Relaxed structures: TiSiC2

One point defect at a time was put into TiSiC2: C vacancy (next to 3 Si and 1 Ti); C vacancy (next to 1 Si and 3 Ti); Si vacancy. The perfect cell has 36 atoms. Its lattice was held, and the atoms relaxed.

A neutral C vacancy (next to 3 Si and 1 Ti) in TiSiC2 (P3m1), 36-atom cell, spin-polarized, relaxed in PBEsol (VASP):
{"group": "R3m", "cell": {"a": 9.723, "c": 15.171}, "sites": [["C", "3a", 0, 0, 0.5222], ["C", "3a", 0, 0, 0.8532], ["C", "9b", 0.2125, 0.1063, 0.015], ["C", "9b", 0.2186, 0.1093, 0.3398], ["C", "9b", 0.2221, 0.4441, 0.3446], ["C", "18c", 0.0009, 0.3386, 0.1886], ["Si", "9b", 0.2177, 0.4355, 0.8835], ["Si", "9b", 0.2181, 0.1091, 0.8901], ["Si", "9b", 0.2212, 0.1106, 0.5546], ["Ti", "3a", 0, 0, 0.0759], ["Ti", "3a", 0, 0, 0.3842], ["Ti", "3a", 0, 0, 0.716], ["Ti", "18c", 0.0002, 0.3346, 0.7159]]}

A neutral C vacancy (next to 1 Si and 3 Ti) in TiSiC2 (P3m1), 36-atom cell, spin-polarized, relaxed in PBEsol (VASP):
{"group": "R3m", "cell": {"a": 9.723, "c": 15.171}, "sites": [["C", "3a", 0, 0, 0.2315], ["C", "3a", 0, 0, 0.5671], ["C", "9b", 0.1103, 0.5551, 0.7422], ["C", "9b", 0.1109, 0.5555, 0.4176], ["C", "9b", 0.1111, 0.2222, 0.4105], ["C", "18c", 0.0046, 0.3365, 0.569], ["Si", "3a", 0, 0, 0.1035], ["Si", "3a", 0, 0, 0.4427], ["Si", "3a", 0, 0, 0.7782], ["Si", "18c", 0.0036, 0.3347, 0.1107], ["Ti", "9b", 0.1024, 0.2048, 0.9296], ["Ti", "9b", 0.1102, 0.2204, 0.6118], ["Ti", "9b", 0.111, 0.2221, 0.2709]]}

A neutral Si vacancy in TiSiC2 (P3m1), 36-atom cell, relaxed in PBEsol (VASP):
{"group": "R3m", "cell": {"a": 9.723, "c": 15.171}, "sites": [["C", "3a", 0, 0, 0.1177], ["C", "3a", 0, 0, 0.5668], ["C", "3a", 0, 0, 0.9034], ["C", "9b", 0.0963, 0.1926, 0.0959], ["C", "9b", 0.1102, 0.2205, 0.7453], ["C", "9b", 0.1103, 0.5551, 0.0784], ["C", "18c", 0.0067, 0.3342, 0.9066], ["Si", "3a", 0, 0, 0.4384], ["Si", "3a", 0, 0, 0.779], ["Si", "18c", 0.0022, 0.3292, 0.7819], ["Ti", "9b", 0.0993, 0.1987, 0.2539], ["Ti", "9b", 0.1084, 0.2169, 0.9547], ["Ti", "9b", 0.1111, 0.2222, 0.6064]]}
